Relaxed structures: Zr2CoPtCu2Al2

In Zr2CoPtCu2Al2, every Al atom was replaced by Ga, In or Sn. Each began in the structure of Zr2CoPtCu2Al2, and the atoms and the lattice relaxed within its symmetry.

Zr2CoPtCu2Al2 (P-4m2), relaxed in HSE06:
{"group": "P-4m2", "cell": {"a": 4.375, "c": 6.31}, "sites": [["Al", "2g", 0, 0.5, 0.2444], ["Co", "1a", 0, 0, 0], ["Cu", "1b", 0.5, 0.5, 0], ["Cu", "1d", 0, 0, 0.5], ["Pt", "1c", 0.5, 0.5, 0.5], ["Zr", "2g", 0, 0.5, 0.7664]]}

Zr2CoPtCu2Al2 (P-4m2), relaxed in HISS:
{"group": "P-4m2", "cell": {"a": 4.327, "c": 6.413}, "sites": [["Al", "2g", 0, 0.5, 0.2428], ["Co", "1a", 0, 0, 0], ["Cu", "1b", 0.5, 0.5, 0], ["Cu", "1d", 0, 0, 0.5], ["Pt", "1c", 0.5, 0.5, 0.5], ["Zr", "2g", 0, 0.5, 0.7678]]}

Zr2CoPtCu2Ga2 (P-4m2), relaxed in PBEsol:
{"group": "P-4m2", "cell": {"a": 4.302, "c": 6.384}, "sites": [["Co", "1a", 0, 0, 0], ["Cu", "1b", 0.5, 0.5, 0], ["Cu", "1d", 0, 0, 0.5], ["Ga", "2g", 0, 0.5, 0.2351], ["Pt", "1c", 0.5, 0.5, 0.5], ["Zr", "2g", 0, 0.5, 0.7627]]}

Zr2CoPtCu2Ga2 (P-4m2), relaxed in HISS:
{"group": "P-4m2", "cell": {"a": 4.279, "c": 6.516}, "sites": [["Co", "1a", 0, 0, 0], ["Cu", "1b", 0.5, 0.5, 0], ["Cu", "1d", 0, 0, 0.5], ["Ga", "2g", 0, 0.5, 0.2359], ["Pt", "1c", 0.5, 0.5, 0.5], ["Zr", "2g", 0, 0.5, 0.7664]]}

Zr2CoPtCu2In2 (P-4m2), spin-polarized, relaxed in PBEsol:
{"group": "P-4m2", "cell": {"a": 4.475, "c": 6.453}, "sites": [["Co", "1a", 0, 0, 0], ["Cu", "1b", 0.5, 0.5, 0], ["Cu", "1d", 0, 0, 0.5], ["In", "2g", 0, 0.5, 0.2392], ["Pt", "1c", 0.5, 0.5, 0.5], ["Zr", "2g", 0, 0.5, 0.7595]]}

Zr2CoPtCu2In2 (P-4m2), spin-polarized, relaxed in HISS:
{"group": "P-4m2", "cell": {"a": 4.552, "c": 6.495}, "sites": [["Co", "1a", 0, 0, 0], ["Cu", "1b", 0.5, 0.5, 0], ["Cu", "1d", 0, 0, 0.5], ["In", "2g", 0, 0.5, 0.2401], ["Pt", "1c", 0.5, 0.5, 0.5], ["Zr", "2g", 0, 0.5, 0.7481]]}

Zr2CoPtCu2Sn2 (P-4m2), relaxed in PBEsol:
{"group": "P-4m2", "cell": {"a": 4.459, "c": 6.516}, "sites": [["Co", "1a", 0, 0, 0], ["Cu", "1b", 0.5, 0.5, 0], ["Cu", "1d", 0, 0, 0.5], ["Pt", "1c", 0.5, 0.5, 0.5], ["Sn", "2g", 0, 0.5, 0.2376], ["Zr", "2g", 0, 0.5, 0.7597]]}

Zr2CoPtCu2Sn2 (P-4m2), relaxed in HSE06:
{"group": "P-4m2", "cell": {"a": 4.51, "c": 6.465}, "sites": [["Co", "1a", 0, 0, 0], ["Cu", "1b", 0.5, 0.5, 0], ["Cu", "1d", 0, 0, 0.5], ["Pt", "1c", 0.5, 0.5, 0.5], ["Sn", "2g", 0, 0.5, 0.2381], ["Zr", "2g", 0, 0.5, 0.7594]]}

Zr2CoPtCu2Sn2 (P-4m2), relaxed in HISS:
{"group": "P-4m2", "cell": {"a": 4.494, "c": 6.446}, "sites": [["Co", "1a", 0, 0, 0], ["Cu", "1b", 0.5, 0.5, 0], ["Cu", "1d", 0, 0, 0.5], ["Pt", "1c", 0.5, 0.5, 0.5], ["Sn", "2g", 0, 0.5, 0.2377], ["Zr", "2g", 0, 0.5, 0.7597]]}

Zr2CoPtCu2In2 (P-4m2), held on the lattice of Zr2CoPtCu2Al2, relaxed in r2SCAN:
{"group": "P-4m2", "cell": {"a": 4.379, "c": 6.298}, "sites": [["Co", "1a", 0, 0, 0], ["Cu", "1b", 0.5, 0.5, 0], ["Cu", "1d", 0, 0, 0.5], ["In", "2g", 0, 0.5, 0.24], ["Pt", "1c", 0.5, 0.5, 0.5], ["Zr", "2g", 0, 0.5, 0.7613]]}

Zr2CoPtCu2In2 (P-4m2), held on the lattice of Zr2CoPtCu2Al2, relaxed in PBEsol:
{"group": "P-4m2", "cell": {"a": 4.356, "c": 6.271}, "sites": [["Co", "1a", 0, 0, 0], ["Cu", "1b", 0.5, 0.5, 0], ["Cu", "1d", 0, 0, 0.5], ["In", "2g", 0, 0.5, 0.2395], ["Pt", "1c", 0.5, 0.5, 0.5], ["Zr", "2g", 0, 0.5, 0.7609]]}

Zr2CoPtCu2In2 (P-4m2), held on the lattice of Zr2CoPtCu2Al2, relaxed in HISS:
{"group": "P-4m2", "cell": {"a": 4.327, "c": 6.414}, "sites": [["Co", "1a", 0, 0, 0], ["Cu", "1b", 0.5, 0.5, 0], ["Cu", "1d", 0, 0, 0.5], ["In", "2g", 0, 0.5, 0.2405], ["Pt", "1c", 0.5, 0.5, 0.5], ["Zr", "2g", 0, 0.5, 0.7652]]}
